Relaxed structures: LuVO4

In LuVO4, one V atom in 4 was replaced by Cu or Pt. All runs used one cell of 24 atoms, in which the atoms and the lattice relaxed.

Cu substituting for V in LuVO4 (I41/a), 1 in 4, spin-polarized, relaxed in r2SCAN:
24
Lattice="-2.4936 -2.4988 -5.4725 2.4936 2.4988 -5.4725 4.9744 -4.9848 0" pbc="T T T"
O 3.785 -3.255 -10.114
O 1.219 -1.762 -10.029
Cu 2.484 -4.988 -8.173
Lu -0.003 -2.496 -8.162
V 2.49 0.003 -8.2
O 3.269 -3.596 -7.399
O 1.726 -1.246 -7.291
O 5.72 -3.709 -6.368
O 4.236 -1.269 -6.368
O 0.753 -3.702 -6.329
O -0.76 -1.289 -6.329
V 4.971 -4.983 -5.475
Lu 2.489 -2.48 -5.474
Lu 2.492 2.486 -5.474
O 3.676 -4.223 -4.641
O 1.268 -0.731 -4.557
O 1.251 -3.251 -3.636
O 6.333 -3.265 -3.575
O -1.258 -1.741 -3.636
O 3.623 -1.714 -3.575
Lu 2.484 -4.988 -2.789
O 4.193 -3.881 -1.926
O 0.761 -1.246 -1.818
V 2.49 -2.494 -0.003

Cu substituting for V in LuVO4 (I41/a), 1 in 4, spin-polarized, relaxed in PBEsol:
24
Lattice="-2.4863 -2.4869 -5.4415 2.4863 2.4869 -5.4415 4.9743 -4.9755 0" pbc="T T T"
O 3.79 -3.252 -10.051
O 1.221 -1.753 -9.966
Cu 2.488 -4.975 -8.156
V 2.487 0 -8.158
Lu 0 -2.487 -8.117
O 3.269 -3.586 -7.347
O 1.726 -1.248 -7.243
O 0.757 -3.681 -6.293
O 5.715 -3.704 -6.341
O -0.756 -1.293 -6.293
O 4.233 -1.273 -6.341
V 0.008 -4.975 -5.441
V 4.968 -4.975 -5.441
Lu 2.492 -2.474 -5.441
Lu 2.481 2.474 -5.441
O 3.672 -4.211 -4.609
O 1.266 -0.735 -4.525
O 6.345 -3.276 -3.558
O 1.258 -3.246 -3.621
O -1.257 -1.729 -3.621
O 3.603 -1.7 -3.558
Lu 2.488 -4.975 -2.77
O 4.193 -3.877 -1.905
O 0.761 -1.24 -1.801

Cu substituting for V in LuVO4 (I41/a), 1 in 4, spin-polarized, relaxed in r2SCAN+D3(BJ)-ATM:
24
Lattice="-2.4884 -2.4948 -5.4561 2.4884 2.4948 -5.4561 4.9635 -4.9763 0" pbc="T T T"
O 3.777 -3.25 -10.08
O 1.216 -1.756 -9.997
V 2.485 0.003 -8.176
Cu 2.478 -4.98 -8.145
Lu -0.003 -2.491 -8.14
O 3.263 -3.591 -7.371
O 1.719 -1.244 -7.267
O 5.709 -3.702 -6.352
O 4.224 -1.267 -6.352
O 0.754 -3.697 -6.314
O -0.761 -1.286 -6.314
V 4.961 -4.974 -5.459
Lu 2.484 -2.475 -5.458
Lu 2.486 2.482 -5.458
O 3.669 -4.214 -4.624
O 1.265 -0.732 -4.541
O 6.319 -3.259 -3.568
O 1.249 -3.247 -3.627
O -1.256 -1.736 -3.627
O 3.615 -1.71 -3.568
Lu 2.478 -4.98 -2.779
O 4.183 -3.874 -1.915
O 0.763 -1.244 -1.811
V 2.485 -2.49 -0.003

Pt substituting for V in LuVO4 (I41/a), 1 in 4, spin-polarized, relaxed in r2SCAN:
24
Lattice="-2.4965 -2.3503 -5.4144 2.4965 2.3503 -5.4144 5.351 -5.0538 0" pbc="T T T"
V 2.636 -2.502 -10.725
O 1.331 -1.681 -9.98
O 3.794 -3.565 -9.804
Lu 0.089 -2.439 -8.079
Lu 5.261 -2.615 -8.048
O 1.851 -1.261 -7.274
O 3.499 -3.738 -7.216
O 6.096 -3.853 -6.277
O 0.901 -3.679 -6.253
O 4.427 -1.377 -6.277
O -0.722 -1.198 -6.253
Lu 2.665 -2.531 -5.451
V 0.04 -0.025 -5.31
O 1.344 -0.846 -4.566
O 4.232 -4.016 -4.39
O 1.364 -3.362 -3.659
O -1.185 -1.515 -3.659
O 6.925 -3.478 -3.529
O 3.598 -1.753 -3.529
Pt 5.261 -2.615 -3.11
V 0.089 -2.439 -2.859
O 0.824 -1.266 -1.86
O 4.527 -3.843 -1.801
Lu 0.01 0.004 -0.036

Pt substituting for V in LuVO4 (I41/a), 1 in 4, spin-polarized, relaxed in PBEsol:
24
Lattice="-2.4794 -2.3239 -5.3748 2.4794 2.3239 -5.3748 5.3752 -5.0617 0" pbc="T T T"
V 2.655 -2.484 -10.616
O 1.337 -1.647 -9.895
O 3.817 -3.592 -9.73
Lu 5.271 -2.634 -7.984
Lu 0.104 -2.427 -8.02
O 3.516 -3.734 -7.156
O 1.864 -1.259 -7.228
O 6.102 -3.889 -6.224
O 0.921 -3.655 -6.218
O 4.441 -1.38 -6.224
O -0.713 -1.199 -6.218
Lu 2.693 -2.536 -5.414
V 0.033 -0.046 -5.241
O 1.351 -0.884 -4.52
O 4.245 -4 -4.355
O 1.386 -3.39 -3.652
O -1.178 -1.465 -3.652
O 6.93 -3.519 -3.499
O 3.612 -1.749 -3.499
Pt 5.271 -2.634 -3.101
V 0.104 -2.427 -2.877
O 0.824 -1.272 -1.853
O 4.547 -3.859 -1.781
Lu 5.37 -5.057 -0.039

Pt substituting for V in LuVO4 (I41/a), 1 in 4, spin-polarized, relaxed in r2SCAN+D3(BJ)-ATM:
24
Lattice="-2.4904 -2.3429 -5.3977 2.4904 2.3429 -5.3977 5.3481 -5.0486 0" pbc="T T T"
V 2.637 -2.495 -10.687
O 1.332 -1.67 -9.945
O 3.796 -3.563 -9.774
Lu 0.092 -2.434 -8.054
Lu 5.256 -2.615 -8.025
O 1.85 -1.258 -7.251
O 3.499 -3.734 -7.189
O 6.09 -3.856 -6.257
O 4.423 -1.374 -6.257
O 0.904 -3.669 -6.239
O -0.72 -1.198 -6.239
Lu 2.666 -2.529 -5.435
V 0.037 -0.029 -5.289
O 1.342 -0.855 -4.547
O 4.226 -4.009 -4.376
O 1.366 -3.365 -3.652
O -1.182 -1.502 -3.652
O 6.916 -3.481 -3.52
O 3.597 -1.749 -3.52
Pt 5.256 -2.615 -3.1
V 0.092 -2.434 -2.857
O 0.824 -1.266 -1.854
O 4.523 -3.839 -1.791
Lu 0.008 0.005 -0.037

Pt substituting for V in LuVO4 (I41/a), 1 in 4, spin-polarized, relaxed in HSE06:
24
Lattice="-2.5031 -2.3567 -5.4486 2.5031 2.3567 -5.4486 5.3364 -5.0372 0" pbc="T T T"
V 2.616 -2.51 -10.806
O 1.324 -1.711 -10.064
O 3.752 -3.548 -9.862
O 4.41 -5.793 -8.996
Lu 5.254 -2.6 -8.094
Lu 0.083 -2.438 -8.132
O 3.475 -3.732 -7.28
O 1.849 -1.257 -7.326
O 6.085 -3.829 -6.317
O 0.881 -3.694 -6.271
O 4.422 -1.37 -6.317
O -0.716 -1.181 -6.271
Lu 2.653 -2.524 -5.486
V 0.052 -0.009 -5.357
O 1.344 -0.808 -4.615
O 4.252 -4.008 -4.413
O 1.339 -3.324 -3.668
O -1.174 -1.551 -3.668
O 3.595 -1.763 -3.547
Pt 5.254 -2.6 -3.127
V 0.083 -2.438 -2.852
O 0.819 -1.262 -1.877
O 4.529 -3.824 -1.832
Lu 0.016 0.006 -0.037
